Relaxed structures: CoNiInBi

Superlattices of CoNiInBi and CoNiInSb were built with (001) interfaces. Each has n planes of Bi and then n of Sb, and n was varied. Indices refer to the conventional cell of the ordered crystal (Pmn21). On the hexagonal axes of the simpler crystal in which Co and Ni aren't told apart, (001) is of the type {10-10}. Each stands free: its atoms and lattice relaxed, so the two kinds of layer share one in-plane lattice. The two pure crystals are given unstrained, in the same structure.

CoNiInBi (Pmn21), relaxed in PBEsol (VASP):
{"group": "Pmn2_1", "cell": {"a": 3.957, "b": 5.115, "c": 6.936}, "sites": [["Bi", "2a", 0, 0.5052, 0.081], ["Co", "2a", 0, 0.2529, 0.7508], ["In", "2a", 0, 0.9982, 0.4189], ["Ni", "2a", 0, 0.7618, 0.7493]]}

CoNiInBi (Pmn21), relaxed in vdW-DF-C09 (SIESTA):
{"group": "Pmn2_1", "cell": {"a": 4.003, "b": 5.096, "c": 7.034}, "sites": [["Bi", "2a", 0, 0.5045, 0.0808], ["Co", "2a", 0, 0.2515, 0.7506], ["In", "2a", 0, 0.9982, 0.4191], ["Ni", "2a", 0, 0.7646, 0.7494]]}

Co2Ni2In2BiSb (Pm), 1 + 1 superlattice, relaxed in PBEsol (VASP):
{"group": "Pm", "cell": {"a": 5.122, "b": 3.902, "c": 6.836, "beta": 90.04}, "sites": [["Bi", "1a", 0.4941, 0, 0.9193], ["Co", "1a", 0.7381, 0, 0.2564], ["Co", "1b", 0.2575, 0.5, 0.741], ["In", "1a", 0.001, 0, 0.5808], ["In", "1b", 0.9985, 0.5, 0.082], ["Ni", "1a", 0.247, 0, 0.2581], ["Ni", "1b", 0.7573, 0.5, 0.7439], ["Sb", "1b", 0.5065, 0.5, 0.4185]]}

Co2Ni2In2BiSb (Pm), 1 + 1 superlattice, relaxed in vdW-DF-C09 (SIESTA):
{"group": "Pm", "cell": {"a": 5.108, "b": 3.95, "c": 6.918, "beta": 90.04}, "sites": [["Bi", "1a", 0.4945, 0, 0.9193], ["Co", "1a", 0.7401, 0, 0.2564], ["Co", "1b", 0.2562, 0.5, 0.7411], ["In", "1a", 0.001, 0, 0.5811], ["In", "1b", 0.9988, 0.5, 0.0818], ["Ni", "1a", 0.2445, 0, 0.2579], ["Ni", "1b", 0.759, 0.5, 0.7442], ["Sb", "1b", 0.506, 0.5, 0.4182]]}

Co2Ni2In2BiSb (Pm), 2 + 2 superlattice, relaxed in r2SCAN (VASP):
{"group": "Pm", "cell": {"a": 5.174, "b": 3.921, "c": 13.733, "beta": 90.01}, "sites": [["Bi", "1a", 0.4935, 0, 0.0412], ["Bi", "1b", 0.5061, 0.5, 0.7885], ["Co", "1a", 0.7316, 0, 0.3766], ["Co", "1a", 0.7479, 0, 0.8748], ["Co", "1b", 0.2604, 0.5, 0.1325], ["Co", "1b", 0.2625, 0.5, 0.619], ["In", "1a", 0.0016, 0, 0.2141], ["In", "1a", 0.9994, 0, 0.7043], ["In", "1b", 0.0003, 0.5, 0.455], ["In", "1b", 0.999, 0.5, 0.9642], ["Ni", "1a", 0.2347, 0, 0.8733], ["Ni", "1a", 0.2539, 0, 0.3753], ["Ni", "1b", 0.7521, 0.5, 0.6172], ["Ni", "1b", 0.7569, 0.5, 0.1315], ["Sb", "1a", 0.4915, 0, 0.5396], ["Sb", "1b", 0.5087, 0.5, 0.2929]]}

Co2Ni2In2BiSb (Pm), 2 + 2 superlattice, relaxed in PBEsol (VASP):
{"group": "Pm", "cell": {"a": 5.125, "b": 3.901, "c": 13.668, "beta": 90.01}, "sites": [["Bi", "1a", 0.4944, 0, 0.0413], ["Bi", "1b", 0.5053, 0.5, 0.7885], ["Co", "1a", 0.7333, 0, 0.3764], ["Co", "1a", 0.749, 0, 0.8748], ["Co", "1b", 0.2587, 0.5, 0.1322], ["Co", "1b", 0.2608, 0.5, 0.619], ["In", "1a", 0.0003, 0, 0.7045], ["In", "1a", 0.002, 0, 0.2138], ["In", "1b", 0.9985, 0.5, 0.964], ["In", "1b", 0.9994, 0.5, 0.4549], ["Ni", "1a", 0.2354, 0, 0.8734], ["Ni", "1a", 0.253, 0, 0.3755], ["Ni", "1b", 0.7528, 0.5, 0.6175], ["Ni", "1b", 0.757, 0.5, 0.1314], ["Sb", "1a", 0.493, 0, 0.5397], ["Sb", "1b", 0.5071, 0.5, 0.2929]]}

Co2Ni2In2BiSb (Pm), 2 + 2 superlattice, relaxed in vdW-DF-C09 (SIESTA):
{"group": "Pm", "cell": {"a": 5.112, "b": 3.946, "c": 13.844, "beta": 90.01}, "sites": [["Bi", "1a", 0.4947, 0, 0.0411], ["Bi", "1b", 0.5046, 0.5, 0.7884], ["Co", "1a", 0.7345, 0, 0.3765], ["Co", "1a", 0.7511, 0, 0.8746], ["Co", "1b", 0.2569, 0.5, 0.1322], ["Co", "1b", 0.2591, 0.5, 0.6188], ["In", "1a", 0.0002, 0, 0.7046], ["In", "1a", 0.0021, 0, 0.2141], ["In", "1b", 0.9986, 0.5, 0.9642], ["In", "1b", 0.9992, 0.5, 0.4549], ["Ni", "1a", 0.2326, 0, 0.8733], ["Ni", "1a", 0.2518, 0, 0.3757], ["Ni", "1b", 0.7552, 0.5, 0.6175], ["Ni", "1b", 0.7588, 0.5, 0.1315], ["Sb", "1a", 0.4939, 0, 0.5398], ["Sb", "1b", 0.5066, 0.5, 0.2928]]}

CoNiInSb (Pmn21), relaxed in PBEsol (VASP):
{"group": "Pmn2_1", "cell": {"a": 3.845, "b": 5.135, "c": 6.733}, "sites": [["Co", "2a", 0, 0.2653, 0.7517], ["In", "2a", 0, 0.9997, 0.4189], ["Ni", "2a", 0, 0.7491, 0.7482], ["Sb", "2a", 0, 0.5075, 0.0812]]}

CoNiInSb (Pmn21), relaxed in vdW-DF-C09 (SIESTA):
{"group": "Pmn2_1", "cell": {"a": 3.892, "b": 5.123, "c": 6.811}, "sites": [["Co", "2a", 0, 0.2641, 0.7519], ["In", "2a", 0, 0, 0.4187], ["Ni", "2a", 0, 0.7506, 0.7479], ["Sb", "2a", 0, 0.5076, 0.0815]]}
